Relaxed structures: ReCoP

Films of ReCoP were cut with (001) or (010) faces. Each has the bulk's composition, and bare surfaces. Indices refer to the conventional cell of the ordered crystal (Pnma). The in-plane lattice was held at the bulk's, and all atoms relaxed.

The (001) surface of ReCoP (Pnma), 10.1 Å film, relaxed in PBE (VASP):
18
Lattice="5.6263 0 0 0 3.7936 0 0 0 21.9713" pbc="T T F"
P 4.194 0.948 6.641
Re 0.068 2.845 6.708
Co 2.072 0.948 7.282
Co 3.625 2.845 8.173
P 1.519 2.845 8.42
Re 5.379 0.948 8.746
Re 2.654 0.948 9.821
P 4.28 2.845 10.21
Co 0.798 2.845 10.489
Co 4.829 0.948 11.483
P 1.346 0.948 11.761
Re 2.973 2.845 12.15
Re 0.247 2.845 13.226
P 4.107 0.948 13.551
Co 2.001 0.948 13.798
Co 3.555 2.845 14.69
Re 5.558 0.948 15.264
P 1.432 2.845 15.331
